Relaxed structures: AlSc4N5

A uniaxial stress strained AlSc4N5 along [001]. Positive strain is tensile. The atoms and the rest of the lattice relaxed, so that the only stress is the imposed one.

AlSc4N5 (I4/m), -0.75% uniaxial strain along [001], relaxed in PBEsol (VASP):
{"group": "I4/m", "cell": {"a": 6.959, "c": 4.396}, "sites": [["Al", "2a", 0, 0, 0], ["N", "2b", 0, 0, 0.5], ["N", "8h", 0.0966, 0.2907, 0], ["Sc", "8h", 0.0991, 0.298, 0.5]]}

AlSc4N5 (I4/m), +0.75% uniaxial strain along [001], relaxed in PBEsol (VASP):
{"group": "I4/m", "cell": {"a": 6.936, "c": 4.462}, "sites": [["Al", "2a", 0, 0, 0], ["N", "2b", 0, 0, 0.5], ["N", "8h", 0.0966, 0.2905, 0], ["Sc", "8h", 0.0991, 0.2982, 0.5]]}

AlSc4N5 (I4/m), +1.5% uniaxial strain along [001], relaxed in PBEsol (VASP):
{"group": "I4/m", "cell": {"a": 6.925, "c": 4.495}, "sites": [["Al", "2a", 0, 0, 0], ["N", "2b", 0, 0, 0.5], ["N", "8h", 0.0966, 0.2904, 0], ["Sc", "8h", 0.0991, 0.2983, 0.5]]}

AlSc4N5 (I4/m), +1.5% uniaxial strain along [001], other dimensions held, relaxed in PBEsol (VASP):
{"group": "I4/m", "cell": {"a": 6.947, "c": 4.495}, "sites": [["Al", "2a", 0, 0, 0], ["N", "2b", 0, 0, 0.5], ["N", "8h", 0.0966, 0.2905, 0], ["Sc", "8h", 0.0992, 0.2982, 0.5]]}
